Crystal record: Ba3MnP3 (Cmce)

The starting structure is that of Ba3GaP3 (Cmce), with Ga replaced by Mn.

VASP relaxed the atoms and the lattice in PBE, with PBE PAW potentials (P, Mn_pv, Ba_sv_GW), a 520 eV cutoff, Gaussian smearing of 0.1 eV and 4×4×2 k-points along the computed cell's own vectors. The spins are collinear and spin–orbit coupling is left out, so no moment has an orbital part. An atom's moment is the part within a sphere round it, so the atoms' moments needn't add up to the cell's. In a test, such moments on V to Ni lay typically 0.2 to 0.4 μB from measured ordered moments. In a test, a search of spin orders like the one below ended with antiparallel spins for three in four known antiferromagnets, and with parallel ones for seven in eight ferromagnets.

Computing times, on virtual CPUs of a shared server
Method | k-points | Work | Runs | Total CPU time
PBE (VASP) | 4×4×2 | 1 cell of 28 atoms, relaxed | 4 | 11 h
A total includes any relaxation, mostly from another method's geometry, and further runs for band edges, spin states, other properties or references, whose cells and meshes can differ.

The PBE formation energy is against the pure elements, each relaxed by the same method, and has no fitted corrections. In a test on known compounds, such values lay typically 0.05 eV per atom from measured enthalpies, and over 0.18 in one case of ten. It doesn't show whether the crystal is stable against other compounds.

The crystal is orthorhombic, Cmce (No. 64), with a = 19.431 Å, b = 6.711 Å, c = 13.031 Å. These and the sites are of the conventional cell, and the computed one has 28 atoms.

Element | Site | Position | Spin moment in PBE (μB)
P | 8f | 0, 0.3094, 0.4077 | −0.06
P | 16g | 0.1541, 0.1845, 0.1143 | −0.02
Mn | 8d | 0.0822, 0, 0 | 3.35
Ba | 8f | 0, 0.3366, 0.1539 | 0.02
Ba | 16g | 0.3236, 0.1862, 0.1308 | 0.03

Property | Method and value
Net spin moment of the 28-atom cell | PBE gives 16.00 μB
Formation energy | PBE gives −0.895 eV/atom
Volume | PBE gives 30.34 Å³ per atom

In PBE the state given has parallel spins, and no gap or one of under 0.1 eV. Its spins started with sizes of 4 μB on Mn. The crystal was first relaxed from a start with parallel spins, and two other patterns of signs were then tried at that geometry. The first state is the one given. The nearest other had antiparallel spins that cancel, and lay 11 meV per atom of Mn above it. An order that wasn't tried may lie lower. The relaxation kept the symmetry of the atoms and their starting spins. Any distortions of under 0.02 Å were then averaged out.